Relaxed structures: IrPTe

The outermost plane of Te on both faces of a (100) film of IrPTe was replaced by S or Se. The film has 15 atoms in its cell. They relaxed, at the in-plane lattice that an earlier step gave it.

A (100) film of IrPTe, about 10 Å thick (on the ordered crystal's own axes), relaxed in PBEsol (GPAW):
15
Lattice="4.9044 0 0 0 6.0382 0 0 0 20.6813" pbc="T T F"
Te 2.174 5.336 6.255
P 0.257 0.91 6.757
Ir 1.027 3.042 6.779
Te 2.719 2.313 8.437
Ir 3.841 6.012 8.425
P 4.753 3.873 8.485
P 0.118 0.766 10.341
Ir 1.015 2.983 10.341
Te 2.178 5.318 10.341
Te 2.719 2.313 12.244
P 4.753 3.873 12.196
Ir 3.841 6.012 12.256
P 0.257 0.91 13.924
Ir 1.027 3.042 13.902
Te 2.174 5.336 14.426

A (100) film of IrPTe, about 10 Å thick (on the ordered crystal's own axes), relaxed in r2SCAN (VASP):
15
Lattice="4.9044 0 0 0 6.0382 0 0 0 20.6813" pbc="T T F"
Te 2.168 5.351 6.179
P 0.244 0.908 6.7
Ir 1.03 3.036 6.741
Te 2.716 2.317 8.416
Ir 3.848 6.012 8.4
P 4.755 3.861 8.464
P 0.128 0.757 10.341
Ir 1.022 2.988 10.341
Te 2.185 5.326 10.341
P 4.755 3.861 12.217
Te 2.716 2.317 12.265
Ir 3.848 6.012 12.281
Ir 1.03 3.036 13.94
P 0.244 0.908 13.982
Te 2.168 5.351 14.503

A (100) film of IrPTe, about 10 Å thick (on the ordered crystal's own axes), with S for the outermost Te, relaxed in PBEsol (GPAW):
15
Lattice="4.9044 0 0 0 6.0382 0 0 0 21.2162" pbc="T T F"
S 1.952 5.353 6.861
P 0.397 0.853 7.094
Ir 1.082 3.123 7.091
Te 2.749 2.304 8.71
Ir 3.846 6.011 8.705
P 4.746 3.868 8.78
P 0.119 0.747 10.608
Ir 1.017 2.967 10.608
Te 2.177 5.302 10.608
P 4.746 3.868 12.437
Te 2.749 2.304 12.506
Ir 3.846 6.011 12.511
P 0.397 0.853 14.122
Ir 1.082 3.123 14.125
S 1.952 5.353 14.355

A (100) film of IrPTe, about 10 Å thick (on the ordered crystal's own axes), with S for the outermost Te, relaxed in r2SCAN (VASP):
15
Lattice="4.9044 0 0 0 6.0382 0 0 0 21.2162" pbc="T T F"
S 1.9 5.361 6.724
P 0.381 0.83 7.038
Ir 1.071 3.109 7.033
Te 2.748 2.316 8.674
Ir 3.882 6.025 8.703
P 4.76 3.859 8.756
P 0.141 0.75 10.608
Ir 1.036 2.974 10.608
Te 2.191 5.316 10.608
Te 2.748 2.316 12.543
P 4.76 3.859 12.461
Ir 3.882 6.025 12.513
P 0.381 0.83 14.179
Ir 1.071 3.109 14.183
S 1.9 5.361 14.492

A (100) film of IrPTe, about 10 Å thick (on the ordered crystal's own axes), with Se for the outermost Te, relaxed in PBEsol (GPAW):
15
Lattice="4.9044 0 0 0 6.0382 0 0 0 21.2162" pbc="T T F"
Se 2.045 5.349 6.723
P 0.332 0.884 7.067
Ir 1.057 3.078 7.074
Te 2.739 2.309 8.709
Ir 3.845 6.013 8.702
P 4.75 3.87 8.769
P 0.12 0.754 10.608
Ir 1.017 2.973 10.608
Te 2.179 5.307 10.608
P 4.75 3.87 12.448
Te 2.739 2.309 12.507
Ir 3.845 6.013 12.514
P 0.332 0.884 14.149
Ir 1.057 3.078 14.142
Se 2.045 5.349 14.494

A (100) film of IrPTe, about 10 Å thick (on the ordered crystal's own axes), with Se for the outermost Te, relaxed in r2SCAN (VASP):
15
Lattice="4.9044 0 0 0 6.0382 0 0 0 21.2162" pbc="T T F"
Se 2.037 5.367 6.643
P 0.316 0.872 7.001
Ir 1.056 3.07 7.031
Te 2.735 2.316 8.683
P 4.755 3.858 8.747
Ir 3.857 6.016 8.684
P 0.132 0.747 10.608
Ir 1.025 2.978 10.608
Te 2.185 5.316 10.608
Te 2.735 2.316 12.533
P 4.755 3.858 12.469
Ir 3.857 6.016 12.533
P 0.316 0.872 14.215
Ir 1.056 3.07 14.185
Se 2.037 5.367 14.573
